Crystal record: YSc2GaN4 (Pm)

YSc2GaN4 was derived from YIn2GaN4 (Pm; itself made from GaAlN2 by substitution) by replacing In by Sc.

Our DFT code relaxed the cell in HSE06, with our DFT code's soft PAW datasets, plane waves to 420 eV, Gaussian smearing of 0.02 eV, and energies, forces and stresses corrected to twice the k-points along each axis by r2SCAN's change. That geometry also served for G0W0@PBEsol (VASP). A copy was also relaxed with r2SCAN (our DFT code).

Computing times, on virtual CPUs of a shared Intel Xeon server
Method | k-points | One run
HSE06 (our DFT code) | 3×5×3 | 3.2 min on 1 CPU
r2SCAN (our DFT code) | 5×7×4 | 2 min on 1 CPU
MVS (VASP) | 5×7×4 | not given
r2SCAN+SOC (our DFT code) | 5×7×4 | 4.3 min on 1 CPU
r2SCAN0 (VASP) | 3×4×2 | not given
G0W0@PBEsol (VASP) | 3×4×3 | not given
QSGW (VASP) | 2×3×2 | not given
RPA@r2SCAN (VASP) | n/a | not given
One run is the wall time to compute the 8-atom cell from scratch, at fixed geometry with those k-points, plus any analysis of its bands, orbitals and charges, which differs between methods. Semilocal runs correct the energies, forces and stresses of HSE06 (our DFT code) for a coarse k-mesh, and a single run's time leaves them out. The RPA's time for a cell covers about twenty starts of its program, on the primitive cell and several k-meshes, which count as one run.

The G0W0@PBEsol gap is rough, as its basis and k-mesh aren't fully converged. The HSE06 k-mesh is coarse, which can put its gap about 0.05 eV off.

Monoclinic, Pm (No. 6), with a = 4.826 Å, b = 3.586 Å, c = 6.405 Å, β = 90.1°
N 1a (0.107, 0, 0.335), 1a (0.586, 0, 0.029), 1b (0.059, 1/2, 0.832), 1b (0.588, 1/2, 0.473)
Ga 1a (0.516, 0, 0.328)
Y 1b (0.546, 1/2, 0.830)
Sc 1a (0.035, 0, 0.016), 1b (0.036, 1/2, 0.490)

At 0 K, HSE06 finds no imaginary vibration at the zone centre. The RPA's numerical error is about 5 meV per atom in a crystal with a clear gap and 15 in one without, or at times three times that, so it doesn't resolve smaller differences. In RPA@r2SCAN (VASP), at the HSE06 geometry, this crystal's formation energy from the elements is −1.420 eV/atom.

Property | HSE06 | G0W0@PBEsol | r2SCAN
Band gap (eV) | 2.83 | 2.51 | 2.22
Formation energy (eV/atom) | −1.417 | n/a | −1.522
Volume per atom (Å³) | 13.86 | n/a | 13.95
Harmonic-mean hole mass (m_e) | n/a | n/a | 0.65
Highest TO phonon at Γ (cm⁻¹) | 675 | n/a | 666

QSGW tends to overestimate gaps. The self-consistent QSGW in the program VASP gives a band gap of 3.24 eV. r2SCAN0 typically makes a semiconductor's gap 0.7 eV too wide. The hybrid r2SCAN0 in the program VASP disagrees on the band gap, giving 3.78 eV.